Relaxed structures: Ru3HgC

In Ru3HgC, a fraction x of the C atoms was replaced by B. Every composition used one cell of 15 atoms with 3 of these sites, and the atoms and the lattice relaxed.

Ru3HgC (R-3m), spin-polarized, relaxed in PBE (VASP):
{"group": "R-3m", "cell": {"a": 5.805, "c": 7.106}, "sites": [["C", "3b", 0, 0, 0.5], ["Hg", "3a", 0, 0, 0], ["Ru", "9e", 0, 0.5, 0]]}

Ru3HgB (Pm-3m), spin-polarized, relaxed in PBE (VASP):
{"group": "Pm-3m", "cell": {"a": 4.145}, "sites": [["B", "1b", 0.5, 0.5, 0.5], ["Hg", "1a", 0, 0, 0], ["Ru", "3c", 0, 0.5, 0.5]]}
